Relaxed structures: Ni2Cu3Al3

In Ni2Cu3Al3, one Al atom in 9 was replaced by Zn, Ga or In. All runs used one cell of 24 atoms, in which the atoms and the lattice relaxed.

Ni2Cu3Al3 (P-62m), relaxed in BEEF-vdW (VASP):
{"group": "P-62m", "cell": {"a": 6.588, "c": 2.747}, "sites": [["Al", "3g", 0, 0.401, 0.5], ["Cu", "3f", 0, 0.7725, 0], ["Ni", "2c", "1/3", "2/3", 0]]}

Ni2Cu3Al3 (P-62m), relaxed in HSE06 (our DFT code):
{"group": "P-62m", "cell": {"a": 6.505, "c": 2.734}, "sites": [["Al", "3g", 0, 0.4057, 0.5], ["Cu", "3f", 0, 0.7741, 0], ["Ni", "2c", "1/3", "2/3", 0]]}

Zn substituting for Al in Ni2Cu3Al3 (P-62m), 1 in 9, relaxed in r2SCAN (our DFT code):
{"group": "Amm2", "cell": {"a": 8.039, "b": 11.288, "c": 6.503}, "sites": [["Al", "4c", 0.3312, 0, 0.5988], ["Al", "4d", 0, 0.2005, 0.1999], ["Al", "8f", 0.3333, 0.1999, 0.1995], ["Cu", "2b", 0.5, 0, 0.2263], ["Cu", "4c", 0.1644, 0, 0.2272], ["Cu", "4e", 0.5, 0.1136, 0.8854], ["Cu", "8f", 0.1673, 0.114, 0.8868], ["Ni", "4e", 0.5, 0.1663, 0.5], ["Ni", "8f", 0.1675, 0.1672, 0.4993], ["Zn", "2a", 0, 0, 0.6082]]}

Zn substituting for Al in Ni2Cu3Al3 (P-62m), 1 in 9, relaxed in PBEsol (our DFT code):
{"group": "Amm2", "cell": {"a": 8.091, "b": 11.224, "c": 6.463}, "sites": [["Al", "4c", 0.331, 0, 0.5993], ["Al", "4d", 0, 0.2002, 0.1998], ["Al", "8f", 0.3333, 0.1994, 0.1992], ["Cu", "2b", 0.5, 0, 0.226], ["Cu", "4c", 0.164, 0, 0.2275], ["Cu", "4e", 0.5, 0.1133, 0.8856], ["Cu", "8f", 0.1666, 0.1136, 0.8869], ["Ni", "4e", 0.5, 0.1662, 0.5], ["Ni", "8f", 0.1675, 0.1674, 0.4995], ["Zn", "2a", 0, 0, 0.6075]]}

Zn substituting for Al in Ni2Cu3Al3 (P-62m), 1 in 9, relaxed in BEEF-vdW (VASP):
{"group": "Amm2", "cell": {"a": 8.204, "b": 11.452, "c": 6.594}, "sites": [["Al", "4c", 0.3316, 0, 0.5978], ["Al", "4d", 0, 0.2009, 0.2006], ["Al", "8f", 0.3335, 0.2, 0.1999], ["Cu", "2b", 0.5, 0, 0.2268], ["Cu", "4c", 0.1648, 0, 0.2277], ["Cu", "4e", 0.5, 0.1137, 0.8853], ["Cu", "8f", 0.1677, 0.1142, 0.8869], ["Ni", "4e", 0.5, 0.1664, 0.5002], ["Ni", "8f", 0.1683, 0.1679, 0.4993], ["Zn", "2a", 0, 0, 0.6054]]}

Zn substituting for Al in Ni2Cu3Al3 (P-62m), 1 in 9, relaxed in HSE06 (our DFT code):
{"group": "Amm2", "cell": {"a": 8.175, "b": 11.309, "c": 6.504}, "sites": [["Al", "4c", 0.3313, 0, 0.5926], ["Al", "4d", 0, 0.2033, 0.2032], ["Al", "8f", 0.3336, 0.202, 0.2021], ["Cu", "2b", 0.5, 0, 0.225], ["Cu", "4c", 0.1636, 0, 0.2272], ["Cu", "4e", 0.5, 0.1129, 0.8859], ["Cu", "8f", 0.1674, 0.113, 0.8875], ["Ni", "4e", 0.5, 0.1664, 0.5002], ["Ni", "8f", 0.1689, 0.1684, 0.4994], ["Zn", "2a", 0, 0, 0.6011]]}

Ga substituting for Al in Ni2Cu3Al3 (P-62m), 1 in 9, relaxed in r2SCAN (our DFT code):
{"group": "Amm2", "cell": {"a": 8.096, "b": 11.244, "c": 6.5}, "sites": [["Al", "4c", 0.3335, 0, 0.5994], ["Al", "4d", 0, 0.1996, 0.1987], ["Al", "8f", 0.3332, 0.2008, 0.2005], ["Cu", "2b", 0.5, 0, 0.2272], ["Cu", "4c", 0.1676, 0, 0.224], ["Cu", "4e", 0.5, 0.1133, 0.8866], ["Cu", "8f", 0.1684, 0.1146, 0.8873], ["Ga", "2a", 0, 0, 0.6066], ["Ni", "4e", 0.5, 0.1664, 0.5], ["Ni", "8f", 0.1659, 0.1658, 0.4995]]}

Ga substituting for Al in Ni2Cu3Al3 (P-62m), 1 in 9, relaxed in PBEsol (our DFT code):
{"group": "Amm2", "cell": {"a": 8.134, "b": 11.19, "c": 6.468}, "sites": [["Al", "4c", 0.1664, 0, 0.5999], ["Al", "4e", 0.5, 0.1992, 0.1985], ["Al", "8f", 0.1669, 0.2004, 0.2001], ["Cu", "2a", 0, 0, 0.227], ["Cu", "4c", 0.3326, 0, 0.2243], ["Cu", "4d", 0, 0.1132, 0.8867], ["Cu", "8f", 0.332, 0.1143, 0.8873], ["Ga", "2b", 0.5, 0, 0.6065], ["Ni", "4d", 0, 0.1665, 0.4999], ["Ni", "8f", 0.3341, 0.1658, 0.4996]]}

Ga substituting for Al in Ni2Cu3Al3 (P-62m), 1 in 9, relaxed in BEEF-vdW (VASP):
{"group": "Amm2", "cell": {"a": 8.237, "b": 11.421, "c": 6.598}, "sites": [["Al", "4c", 0.1662, 0, 0.5985], ["Al", "4e", 0.5, 0.1998, 0.1992], ["Al", "8f", 0.1667, 0.2009, 0.2008], ["Cu", "2a", 0, 0, 0.2278], ["Cu", "4c", 0.3324, 0, 0.2248], ["Cu", "4d", 0, 0.1136, 0.8862], ["Cu", "8f", 0.3314, 0.1148, 0.8872], ["Ga", "2b", 0.5, 0, 0.6042], ["Ni", "4d", 0, 0.1665, 0.5], ["Ni", "8f", 0.3335, 0.1662, 0.4996]]}

Ga substituting for Al in Ni2Cu3Al3 (P-62m), 1 in 9, relaxed in HSE06 (our DFT code):
{"group": "Amm2", "cell": {"a": 8.197, "b": 11.279, "c": 6.509}, "sites": [["Al", "4c", 0.3334, 0, 0.5935], ["Al", "4d", 0, 0.2022, 0.2017], ["Al", "8f", 0.3333, 0.203, 0.203], ["Cu", "2b", 0.5, 0, 0.2261], ["Cu", "4c", 0.1672, 0, 0.2242], ["Cu", "4e", 0.5, 0.1128, 0.8869], ["Cu", "8f", 0.1679, 0.1137, 0.8878], ["Ga", "2a", 0, 0, 0.5989], ["Ni", "4e", 0.5, 0.1665, 0.5002], ["Ni", "8f", 0.1666, 0.1664, 0.4997]]}

In substituting for Al in Ni2Cu3Al3 (P-62m), 1 in 9, relaxed in r2SCAN (our DFT code):
{"group": "Amm2", "cell": {"a": 8.272, "b": 11.309, "c": 6.488}, "sites": [["Al", "4c", 0.3375, 0, 0.591], ["Al", "4d", 0, 0.1999, 0.1995], ["Al", "8f", 0.3356, 0.1991, 0.2011], ["Cu", "2b", 0.5, 0, 0.2254], ["Cu", "4c", 0.1692, 0, 0.2242], ["Cu", "4e", 0.5, 0.1128, 0.8844], ["Cu", "8f", 0.1836, 0.1149, 0.8907], ["In", "2a", 0, 0, 0.6145], ["Ni", "4e", 0.5, 0.1678, 0.5005], ["Ni", "8f", 0.1733, 0.1711, 0.4984]]}

In substituting for Al in Ni2Cu3Al3 (P-62m), 1 in 9, relaxed in PBEsol (our DFT code):
{"group": "Amm2", "cell": {"a": 8.284, "b": 11.266, "c": 6.463}, "sites": [["Al", "4c", 0.3372, 0, 0.592], ["Al", "4d", 0, 0.1994, 0.1988], ["Al", "8f", 0.3357, 0.1988, 0.2006], ["Cu", "2b", 0.5, 0, 0.2253], ["Cu", "4c", 0.1689, 0, 0.2248], ["Cu", "4e", 0.5, 0.1127, 0.8845], ["Cu", "8f", 0.183, 0.1147, 0.8907], ["In", "2a", 0, 0, 0.615], ["Ni", "4e", 0.5, 0.1676, 0.5004], ["Ni", "8f", 0.1732, 0.171, 0.4984]]}

In substituting for Al in Ni2Cu3Al3 (P-62m), 1 in 9, relaxed in BEEF-vdW (VASP):
{"group": "Amm2", "cell": {"a": 8.392, "b": 11.502, "c": 6.598}, "sites": [["Al", "4c", 0.3378, 0, 0.5913], ["Al", "4d", 0, 0.2009, 0.2005], ["Al", "8f", 0.336, 0.1993, 0.2009], ["Cu", "2b", 0.5, 0, 0.2259], ["Cu", "4c", 0.1689, 0, 0.2251], ["Cu", "4e", 0.5, 0.1132, 0.8839], ["Cu", "8f", 0.1817, 0.1153, 0.891], ["In", "2a", 0, 0, 0.6122], ["Ni", "4e", 0.5, 0.1676, 0.5002], ["Ni", "8f", 0.1741, 0.1714, 0.4981]]}

In substituting for Al in Ni2Cu3Al3 (P-62m), 1 in 9, relaxed in HSE06 (our DFT code):
{"group": "Amm2", "cell": {"a": 8.322, "b": 11.368, "c": 6.517}, "sites": [["Al", "4c", 0.3373, 0, 0.5872], ["Al", "4d", 0, 0.2036, 0.2032], ["Al", "8f", 0.3357, 0.2015, 0.2027], ["Cu", "2b", 0.5, 0, 0.224], ["Cu", "4c", 0.1688, 0, 0.2246], ["Cu", "4e", 0.5, 0.1125, 0.8844], ["Cu", "8f", 0.1805, 0.1143, 0.8915], ["In", "2a", 0, 0, 0.6081], ["Ni", "4e", 0.5, 0.1674, 0.4999], ["Ni", "8f", 0.1742, 0.1714, 0.4982]]}
